Crystal record: Hf3Ti2Se6Te4 (P3m1)

The starting structure is that of HfSe2 (P-3m1), with 2/5 of the Se replaced by Te and 2/5 of the Hf replaced by Ti in one ordered arrangement.

The geometry is from PBE+D3(BJ) (GPAW, 550 eV cutoff) under symmetry constraints. Single-point runs followed with SCAN (VASP).

Computing times, on virtual CPUs of a shared server
Method | k-points | One run
PBE+D3(BJ) (GPAW) | 10×10×1 | 2.9 min on 8 CPUs
SCAN (VASP) | 10×10×1 | not given
One run is the wall time to compute the 15-atom cell from scratch, at fixed geometry with those k-points, plus any analysis of its bands, orbitals and charges, which differs between methods.

The density of states is a broadened average over interpolated bands, and can be 20% or more from the value at the Fermi level itself.

The crystal is trigonal (P3m1). Its primitive cell in extended XYZ format, in Å:
15
Lattice="3.692 0 0 -1.846 3.1974 0 0 0 31.2598" pbc="T T T"
Ti 0 0 6.531
Ti 0 0 18.635
Se 0 2.132 1.732
Se 1.846 1.066 10.757
Se 0 2.132 7.914
Se 0 2.132 13.961
Se 1.846 1.066 23.321
Se 1.846 1.066 29.785
Te 1.846 1.066 4.724
Te 1.846 1.066 16.898
Te 0 2.132 20.378
Te 0 2.132 26.809
Hf 0 0 0.131
Hf 0 0 12.356
Hf 0 0 24.887

Property | Method and value
Formation energy (eV/atom) | PBE+D3(BJ) gives −1.064
Volume per atom (Å³) | PBE+D3(BJ) gives 24.60
Density of states within 0.4 eV of E_F (states/eV per atom) | PBE+D3(BJ) gives 0.29, SCAN gives 0.24

It has no band gap in PBE+D3(BJ), and the states at the Fermi level are mainly Ti d and Hf d.